Orthorhombic Ba6Sr2MgCa3 from first principles

This crystal was derived from Ba2SrCa (F-43m) by replacing 33.3% of the Sr by Mg in an ordered pattern.

Structure relaxed by PBEsol in a DFT program. Relaxed separately: the hybrid HSE06 and the machine-learned potential PET-OMAD-S.

Computing times, on virtual CPUs of a shared Intel Xeon server
Method | k-points | One run
PBEsol | 5×5×5 | 3.4 min on 2 CPUs
r2SCAN | 5×5×5 | 2.2 min on 2 CPUs
HSE06 | 5×5×5 | 2 min on 16 CPUs
PET-OMAD-S | n/a | under 1 s on 1 CPU
One run is the wall time to compute the 12-atom cell from scratch, at fixed geometry with those k-points, plus any analysis of its bands, orbitals and charges, which differs between methods.

The crystal is orthorhombic (Imm2). Its primitive cell in extended XYZ format, in Å:
12
Lattice="0 -4.5338 4.5338 -9.3264 0 0 4.6632 -9.0915 -4.5578" pbc="T T T"
Ca -2.181 -6.696 -2.162
Ca -2.181 -2.388 2.146
Ca -7.238 -6.809 2.259
Mg -0.061 -4.542 -0.008
Sr -4.645 -9.06 0.007
Sr -4.645 -4.557 4.511
Ba -4.671 -8.966 -4.432
Ba -4.623 -4.542 -0.008
Ba -0.008 -9.209 -0.141
Ba -7.151 -2.436 2.098
Ba -2.078 -6.809 2.259
Ba 2.176 -6.648 -2.114

Formation energy (eV/atom): PBEsol gives 0.028, HSE06 gives 0.038, PET-OMAD-S gives 0.026
Volume per atom (Å³): PBEsol gives 48.10, HSE06 gives 54.08, PET-OMAD-S gives 48.30
Bulk modulus (GPa): PBEsol gives 12, PET-OMAD-S gives 10
Shear modulus (GPa): PBEsol gives 6, PET-OMAD-S gives 5
Debye temperature from elasticity (K): PBEsol gives 123, PET-OMAD-S gives 112

It has no band gap in PBEsol. It has none in HSE06 either.

At 0 K, PBEsol finds no imaginary vibration at the zone centre. In PBEsol it is unstable against its elements.